Relaxed structures: CuSnO2

Sheets with different numbers of (001) layers were taken from layered CuSnO2, stacked as in the bulk. Indices refer to the conventional cell of the ordered crystal (P4mm). Each sheet stands free in vacuum, and its atoms and in-plane lattice relaxed.

CuSnO2 (P4mm), relaxed in rev-vdW-DF2 (VASP):
{"group": "P4mm", "cell": {"a": 3.85, "c": 4.195}, "sites": [["Cu", "1a", 0, 0, 0.1325], ["O", "2c", 0, 0.5, 0.0497], ["Sn", "1b", 0.5, 0.5, 0.7681]]}

A sheet of CuSnO2 (P4mm), 4 layers, relaxed in rev-vdW-DF2 (VASP):
16
Lattice="3.8243 0 0 0 3.8243 0 0 0 26.6887" pbc="T T F"
Sn 1.912 1.912 5.955
O 1.912 0 7.145
O 0 1.912 7.145
Cu 0 0 7.518
Sn 1.912 1.912 10.384
O 1.912 0 11.584
O 0 1.912 11.584
Cu 0 0 11.947
Sn 1.912 1.912 14.759
O 1.912 0 15.958
O 0 1.912 15.958
Cu 0 0 16.32
Sn 1.912 1.912 19.161
O 1.912 0 20.358
O 0 1.912 20.358
Cu 0 0 20.717
